Ti4AlN5 (R-3m)

Ti4AlN5 was derived from Sc4AlN5 (R-3m; itself made from ScN by substitution) by replacing Sc by Ti.

The geometry is from PBEsol (VASP, 520 eV cutoff) under symmetry constraints. Values from the machine-learned potential SevenNet-l3i5 follow a separate relaxation.

Computing times, on virtual CPUs of a shared server
Method | k-points | One run
PBEsol (VASP) | 12×12×12 | 1.9 min on 4 CPUs
SevenNet-l3i5 | n/a | under 1 s on 1 CPU
One run is the wall time to compute the 10-atom cell from scratch, at fixed geometry with those k-points, plus any analysis of its bands, orbitals and charges, which differs between methods.

The density of states is a broadened average over interpolated bands, and can be 20% or more from the value at the Fermi level itself.

data_Ti4AlN5
_symmetry_space_group_name_H-M 'R-3m'
_symmetry_Int_Tables_number 166
_cell_length_a 2.951
_cell_length_b 2.951
_cell_length_c 36.352
_cell_angle_alpha 90
_cell_angle_beta 90
_cell_angle_gamma 120
loop_
_atom_site_label
_atom_site_fract_x
_atom_site_fract_y
_atom_site_fract_z
N1 0 0 0.0995
N2 0 0 0.3022
N3 0 0 0.5
Al1 0 0 0
Ti1 0 0 0.2011
Ti2 0 0 0.4008

At 0 K, SevenNet-l3i5 finds no imaginary vibration in a supercell of 40 atoms.

Property | PBEsol | SevenNet-l3i5
Formation energy (eV/atom) | −1.814 | −1.651
Volume per atom (Å³) | 9.14 | 9.48
Bulk modulus (GPa) | n/a | 284
Density of states at E_F (states/eV per atom) | 0.30 | n/a

It has no band gap in PBEsol, and the states at the Fermi level are mainly Ti d.